In7As3Sb4 (R3m)

The starting structure is that of InSb (F-43m), with 3/7 of the Sb replaced by As in one ordered arrangement.

Method
Structure relaxed by r2SCAN in our DFT code. Relaxed separately: PBEsol (our DFT code).

Computing times, on virtual CPUs of a shared AMD EPYC server
Method | k-points | One run
r2SCAN (our DFT code) | 7×7×7 | 3.3 min on 2 CPUs
PBEsol (our DFT code) | 7×7×7 | 2.6 min on 2 CPUs
r2SCAN+D3(BJ) (VASP) | 7×7×7 | not given
MGGAC (VASP) | 7×7×7 | not given
HSE06 (our DFT code) | 4×4×4 | 2.3 min on 8 CPUs
One run is the wall time to compute the 14-atom cell from scratch, at fixed geometry with those k-points, plus any analysis of its bands, orbitals and charges, which differs between methods.

For the thermal conductivity, force constants were fitted to randomly displaced supercells, with k-meshes of their own, for the phonons' Boltzmann equation with three-phonon, four-phonon and isotope scattering. The crystal is perfect, ordered and at its 0 K volume, and conduction and scattering by electrons are left out. With r2SCAN or PBEsol, half of about 90 measured crystals came within a fifth and nine in ten within a factor of 2, not counting the softest and most anharmonic, for which no value is given. Where a gap was too narrow for Born charges, long-range dipole forces are left out, which in tests changed a value by up to about 10%. A random alloy can conduct several times less than an ordered one, and tens of times less if its masses differ widely. A learned potential lacks long-range dipole forces, and is typically 10 to 25% from DFT.

Structure
The crystal is trigonal (R3m). Its primitive cell in POSCAR format:
In7As3Sb4
1.0
-4.5033 0 0
2.2517 -3.9 0
2.2517 1.3 25.741
As In Sb
3 7 4
Direct
0.9284 0.9642 0.8926
0.5058 0.2529 0.7587
0.3509 0.6755 0.0264
0.9971 0.9986 0.9957
0.5746 0.2873 0.8618
0.152 0.576 0.7279
0.7186 0.8593 0.5779
0.2855 0.1428 0.4283
0.8524 0.4262 0.2786
0.4194 0.7097 0.1291
0.0784 0.5392 0.6175
0.6454 0.8227 0.468
0.2123 0.1062 0.3185
0.7793 0.3897 0.169

Stability
At 0 K, r2SCAN finds no imaginary vibration at the zone centre.

Properties
Method | Formation energy (eV/atom) | Volume per atom (Å³) | Mean lattice thermal conductivity at 300 K (W/(m K)) | Bulk modulus (GPa)
r2SCAN | −0.281 | 32.29 | 9.9 | n/a
PBEsol | −0.103 | 31.82 | 7.8 | 47

It has no band gap in r2SCAN. MGGAC in the program VASP disagrees on the band gap, giving 0.28 eV. The hybrid r2SCAN0+SOC in our DFT code has no result, as it ends with partly filled bands, in which exact exchange at long range can trap a run.